Relaxed structures: SnGe11

In SnGe11, one Ge atom in 44 (site 10 of 11) was replaced by B, P or Bi. All runs used one cell of 48 atoms, in which the atoms and the lattice relaxed.

SnGe11 (P3m1), relaxed in PBE (GPAW):
{"group": "P3m1", "cell": {"a": 4.148, "c": 20.143}, "sites": [["Ge", "1a", 0, 0, 0.3814], ["Ge", "1a", 0, 0, 0.5056], ["Ge", "1a", 0, 0, 0.8711], ["Ge", "1a", 0, 0, 0.9951], ["Ge", "1b", "1/3", "2/3", 0.0344], ["Ge", "1b", "1/3", "2/3", 0.1579], ["Ge", "1b", "1/3", "2/3", 0.5445], ["Ge", "1b", "1/3", "2/3", 0.6687], ["Ge", "1c", "2/3", "1/3", 0.3422], ["Ge", "1c", "2/3", "1/3", 0.7079], ["Ge", "1c", "2/3", "1/3", 0.8321], ["Sn", "1c", "2/3", "1/3", 0.2092]]}

B substituting for Ge (site 10 of 11) in SnGe11 (P3m1), 1 in 44, relaxed in PBE (GPAW):
{"group": "P3m1", "cell": {"a": 8.2, "c": 20.13}, "sites": [["B", "1a", 0, 0, 0.8309], ["Ge", "1a", 0, 0, 0.3418], ["Ge", "1a", 0, 0, 0.7242], ["Ge", "1b", "1/3", "2/3", 0.0274], ["Ge", "1b", "1/3", "2/3", 0.1522], ["Ge", "1b", "1/3", "2/3", 0.5465], ["Ge", "1b", "1/3", "2/3", 0.6699], ["Ge", "1c", "2/3", "1/3", 0.3833], ["Ge", "1c", "2/3", "1/3", 0.5085], ["Ge", "1c", "2/3", "1/3", 0.8694], ["Ge", "1c", "2/3", "1/3", 0.9933], ["Ge", "3d", 0.0002, 0.5001, 0.3418], ["Ge", "3d", 0.0043, 0.5021, 0.8331], ["Ge", "3d", 0.1487, 0.2974, 0.8657], ["Ge", "3d", 0.1642, 0.3284, 0.99], ["Ge", "3d", 0.1665, 0.3331, 0.5061], ["Ge", "3d", 0.1666, 0.3332, 0.3823], ["Ge", "3d", 0.3257, 0.1628, 0.6722], ["Ge", "3d", 0.3306, 0.1653, 0.5482], ["Ge", "3d", 0.3325, 0.1662, 0.0335], ["Ge", "3d", 0.3336, 0.1668, 0.1565], ["Ge", "3d", 0.501, 0.002, 0.7099], ["Sn", "1a", 0, 0, 0.2093], ["Sn", "3d", 0.0025, 0.5012, 0.2086]]}

P substituting for Ge (site 10 of 11) in SnGe11 (P3m1), 1 in 44, relaxed in PBE (GPAW):
{"group": "P3m1", "cell": {"a": 8.287, "c": 20.202}, "sites": [["Ge", "1a", 0, 0, 0.3422], ["Ge", "1a", 0, 0, 0.71], ["Ge", "1b", "1/3", "2/3", 0.0315], ["Ge", "1b", "1/3", "2/3", 0.1558], ["Ge", "1b", "1/3", "2/3", 0.5442], ["Ge", "1b", "1/3", "2/3", 0.6676], ["Ge", "1c", "2/3", "1/3", 0.3821], ["Ge", "1c", "2/3", "1/3", 0.5069], ["Ge", "1c", "2/3", "1/3", 0.8724], ["Ge", "1c", "2/3", "1/3", 0.9958], ["Ge", "3d", 0.0003, 0.5002, 0.3421], ["Ge", "3d", 0.0005, 0.5003, 0.7071], ["Ge", "3d", 0.1644, 0.3289, 0.9952], ["Ge", "3d", 0.1656, 0.3312, 0.871], ["Ge", "3d", 0.1666, 0.3332, 0.3816], ["Ge", "3d", 0.1668, 0.3335, 0.5054], ["Ge", "3d", 0.3312, 0.1656, 0.545], ["Ge", "3d", 0.3333, 0.1666, 0.1587], ["Ge", "3d", 0.334, 0.167, 0.6691], ["Ge", "3d", 0.3341, 0.1671, 0.0357], ["Ge", "3d", 0.5022, 0.0044, 0.8301], ["P", "1a", 0, 0, 0.8314], ["Sn", "1a", 0, 0, 0.2098], ["Sn", "3d", 0.0013, 0.5006, 0.2091]]}

Bi substituting for Ge (site 10 of 11) in SnGe11 (P3m1), 1 in 44, relaxed in PBE (GPAW):
{"group": "P3m1", "cell": {"a": 8.344, "c": 20.31}, "sites": [["Bi", "1a", 0, 0, 0.8314], ["Ge", "1a", 0, 0, 0.342], ["Ge", "1a", 0, 0, 0.6956], ["Ge", "1b", "1/3", "2/3", 0.0395], ["Ge", "1b", "1/3", "2/3", 0.1615], ["Ge", "1b", "1/3", "2/3", 0.5432], ["Ge", "1b", "1/3", "2/3", 0.6667], ["Ge", "1c", "2/3", "1/3", 0.3804], ["Ge", "1c", "2/3", "1/3", 0.5032], ["Ge", "1c", "2/3", "1/3", 0.8733], ["Ge", "1c", "2/3", "1/3", 0.9967], ["Ge", "3d", 0.0019, 0.501, 0.7066], ["Ge", "3d", 0.1666, 0.3332, 0.3809], ["Ge", "3d", 0.1667, 0.3334, 0.5045], ["Ge", "3d", 0.1681, 0.3362, 0.999], ["Ge", "3d", 0.1796, 0.3593, 0.876], ["Ge", "3d", 0.3332, 0.1666, 0.1588], ["Ge", "3d", 0.3344, 0.1672, 0.0358], ["Ge", "3d", 0.3348, 0.1674, 0.5423], ["Ge", "3d", 0.3388, 0.1694, 0.6657], ["Ge", "3d", 0.5001, 0.0003, 0.3421], ["Ge", "3d", 0.5014, 0.0029, 0.8305], ["Sn", "1a", 0, 0, 0.2096], ["Sn", "3d", 0.5008, 0.0016, 0.21]]}
